Ga4Al4AsPSb6 (Cm)

This crystal was built from Ga2Al2AsSb3 (P3m1; itself made from AlSb by substitution) by replacing 50% of the As by P in an ordered pattern.

How was it computed?
Structure relaxed by r2SCAN in the program VASP. Relaxed separately: PBEsol (VASP) and the machine-learned potential PET-OMAD-S.

Computing times, on virtual CPUs of a shared AMD EPYC server
Method | k-points | One run
r2SCAN (VASP) | 7×7×7 | 4.9 min on 16 CPUs
PBEsol (VASP) | 7×7×7 | 3.8 min on 12 CPUs
MS1 (VASP) | 7×7×7 | 5.6 min on 12 CPUs
PET-OMAD-S | n/a | under 1 s on 1 CPU
One run is the wall time to compute the 16-atom cell from scratch, at fixed geometry with those k-points, plus any analysis of its bands, orbitals and charges, which differs between methods.

The formation energy's elemental references include orthorhombic P. The density of states is a broadened average over interpolated bands, and can be 20% or more from the value at the Fermi level itself.

Where are the atoms?
data_Ga4Al4AsPSb6
_symmetry_space_group_name_H-M 'Cm'
_symmetry_Int_Tables_number 8
_cell_length_a 28.999
_cell_length_b 4.246
_cell_length_c 7.352
_cell_angle_alpha 90
_cell_angle_beta 104.68
_cell_angle_gamma 90
loop_
_atom_site_label
_atom_site_fract_x
_atom_site_fract_y
_atom_site_fract_z
Al1 0.1222 0 0.1222
Al2 0.6237 0 0.624
Al3 0.7528 0 0.0877
Al4 0.2525 0 0.5843
Ga1 0.4937 0 0.8192
Ga2 0.9938 0 0.3342
Ga3 0.3834 0 0.3835
Ga4 0.8807 0 0.8807
P1 0.4685 0 0.4687
As1 0.9684 0 0.9677
Sb1 0.2177 0 0.2172
Sb2 0.719 0 0.7194
Sb3 0.5888 0 0.9208
Sb4 0.089 0 0.4242
Sb5 0.8483 0 0.1836
Sb6 0.3477 0 0.6792

What is known of its stability?
At 0 K, PET-OMAD-S finds no imaginary vibration in a supercell of 32 atoms.

What does the calculation predict?
Formation energy (eV/atom): r2SCAN gives −0.247, PBEsol gives −0.120, PET-OMAD-S gives −0.134
Volume per atom (Å³): r2SCAN gives 27.37, PBEsol gives 27.12, PET-OMAD-S gives 27.00
Bulk modulus (GPa): PET-OMAD-S gives 53
Density of states within 0.4 eV of E_F (states/eV per atom): r2SCAN gives 0.05, PBEsol gives 0.06

It has no band gap in r2SCAN.